Relaxed structures: NiSi

Hydrostatic pressure was applied to NiSi. The atoms and the lattice relaxed at each pressure.

NiSi (Pnma), at 2 GPa, relaxed in r2SCAN (VASP):
{"group": "Pnma", "cell": {"a": 5.108, "b": 3.326, "c": 5.54}, "sites": [["Ni", "4c", 0.0082, 0.25, 0.8119], ["Si", "4c", 0.1786, 0.25, 0.4165]]}

NiSi (Pnma), at 4 GPa, relaxed in r2SCAN (VASP):
{"group": "Pnma", "cell": {"a": 5.089, "b": 3.322, "c": 5.51}, "sites": [["Ni", "4c", 0.0088, 0.25, 0.8125], ["Si", "4c", 0.178, 0.25, 0.4157]]}

NiSi (Pnma), at 8 GPa, relaxed in r2SCAN (VASP):
{"group": "Pnma", "cell": {"a": 5.053, "b": 3.313, "c": 5.455}, "sites": [["Ni", "4c", 0.0097, 0.25, 0.8136], ["Si", "4c", 0.177, 0.25, 0.4144]]}
